Pt6FeIr (P-3m1)

This crystal was derived from Rh3Co (P63/mmc) by replacing Co by Ir, then making a 2 + 2 superlattice of Ir and Fe (0001) planes, then replacing Rh by Pt.

Method
The geometry is from r2SCAN (VASP, 450 eV cutoff) under symmetry constraints. Values from PBEsol (VASP) and the machine-learned potential MACE-MPA-0 follow a separate relaxation.

Computing times, on virtual CPUs of a shared Intel Xeon server
Method | k-points | One run
r2SCAN (VASP) | 7×7×4 | not given
r2SCAN (GPAW) | 7×7×4 | 12 min on 8 CPUs
PBEsol (VASP) | 7×7×4 | not given
MACE-MPA-0 | n/a | under 1 s on 1 CPU
PBEsol+DMFT (w2dynamics) | 8×8×4 | not given
One run is the wall time to compute the 16-atom cell from scratch, at fixed geometry with those k-points, plus any analysis of its bands, orbitals and charges, which differs between methods. DMFT's k-points and times are for primitive cells, which can have fewer atoms, and one run covers its bands and all the iterations of its loop.

r2SCAN tends to overstate a metal's moments. Bulk Pt6FeIr was computed with parallel spins. At its relaxed geometry under PBEsol, one antiparallel start ends about 75 meV per magnetic atom higher, and no other order was tried. That test may not hold for r2SCAN, which finds much larger moments.

Structure
The crystal is trigonal (P-3m1). Its primitive cell in POSCAR format:
Pt6FeIr
1.0
5.5025 0 0
-2.7512 4.7653 0
0 0 9.1402
Fe Ir Pt
2 2 12
Direct
0.6667 0.3333 0.3788
0.3333 0.6667 0.6212
0.6667 0.3333 0.8724
0.3333 0.6667 0.1276
0.169 0.3379 0.3781
0.1684 0.3369 0.8715
0.8316 0.6631 0.1285
0.831 0.6621 0.6219
0.8316 0.1684 0.1285
0.831 0.169 0.6219
0.169 0.831 0.3781
0.1684 0.8316 0.8715
0.6621 0.831 0.3781
0.6631 0.8316 0.8715
0.3369 0.1684 0.1285
0.3379 0.169 0.6219

Properties
Property | r2SCAN | PBEsol | MACE-MPA-0
Formation energy (eV/atom) | −0.055 | −0.006 | −0.029
Spin moment per atom (μB) | 0.79 | 0.54 | n/a
Volume per atom (Å³) | 14.98 | 14.62 | 15.20
Bulk modulus (GPa) | n/a | n/a | 244

It has no band gap in r2SCAN, and the states at the Fermi level are mainly Pt d and Ir d. Dynamical mean-field theory (PBEsol+DMFT in w2dynamics; U = 6.6 eV and J = 0.82 eV on Fe d) describes the paramagnet at 600 K. Such results depend on U and J. The paramagnet is a bad metal, in which d electrons of Fe scatter too strongly to form quasiparticles, so it has no mass enhancement. It has unscreened d moments of up to 3.0 μB.

Stability
At 0 K, MACE-MPA-0 finds no imaginary vibration in a supercell of 64 atoms.